Relaxed structures: Cs2SrSnGeSe4

In Cs2SrSnGeSe4, every Se atom was replaced by S or Te. Each began in the structure of Cs2SrSnGeSe4, and the atoms and the lattice relaxed within its symmetry.

Cs2SrSnGeS4 (Cm), relaxed in PBEsol (VASP):
{"group": "Cm", "cell": {"a": 17.315, "b": 4.005, "c": 8.651, "beta": 117.18}, "sites": [["Cs", "2a", 0.119, 0, 0.5387], ["Cs", "2a", 0.3774, 0.5, 0.4494], ["Ge", "2a", 0.1915, 0.5, 0.0508], ["S", "2a", 0.0558, 0.5, 0.8147], ["S", "2a", 0.1864, 0, 0.223], ["S", "2a", 0.3141, 0.5, 0.7671], ["S", "2a", 0.4537, 0, 0.1981], ["Sn", "2a", 0.3014, 0, 0.9589], ["Sr", "2a", 0.0006, 0, 0.9993]]}

Cs2SrSnGeTe4 (Cm), relaxed in PBEsol (VASP):
{"group": "Cm", "cell": {"a": 18.542, "b": 4.36, "c": 9.502, "beta": 117.22}, "sites": [["Cs", "2a", 0.1176, 0, 0.5478], ["Cs", "2a", 0.3827, 0.5, 0.4588], ["Ge", "2a", 0.2996, 0, 0.9493], ["Sn", "2a", 0.2074, 0.5, 0.0418], ["Sr", "2a", 0.0003, 0, 0.0018], ["Te", "2a", 0.0453, 0.5, 0.7925], ["Te", "2a", 0.1941, 0, 0.2456], ["Te", "2a", 0.3061, 0.5, 0.7638], ["Te", "2a", 0.4468, 0, 0.1987]]}

Cs2SrSnGeTe4 (Cm), held on the lattice of Cs2SrSnGeSe4, relaxed in r2SCAN (VASP):
{"group": "Cm", "cell": {"a": 18.117, "b": 4.188, "c": 9.109, "beta": 117.34}, "sites": [["Cs", "2a", 0.1133, 0, 0.5373], ["Cs", "2a", 0.3872, 0.5, 0.4576], ["Ge", "2a", 0.2039, 0.5, 0.0573], ["Sn", "2a", 0.289, 0, 0.9524], ["Sr", "2a", 0.4994, 0.5, 0.9969], ["Te", "2a", 0.0549, 0.5, 0.7977], ["Te", "2a", 0.1961, 0, 0.251], ["Te", "2a", 0.3032, 0.5, 0.7399], ["Te", "2a", 0.453, 0, 0.2098]]}

Cs2SrSnGeTe4 (Cm), held on the lattice of Cs2SrSnGeSe4, relaxed in PBEsol (VASP):
{"group": "Cm", "cell": {"a": 17.755, "b": 4.136, "c": 8.966, "beta": 117.2}, "sites": [["Cs", "2a", 0.1128, 0, 0.5378], ["Cs", "2a", 0.3878, 0.5, 0.4569], ["Ge", "2a", 0.2049, 0.5, 0.0591], ["Sn", "2a", 0.2878, 0, 0.9522], ["Sr", "2a", 0.4991, 0.5, 0.9958], ["Te", "2a", 0.0544, 0.5, 0.7942], ["Te", "2a", 0.1972, 0, 0.2563], ["Te", "2a", 0.3016, 0.5, 0.7348], ["Te", "2a", 0.4544, 0, 0.2127]]}
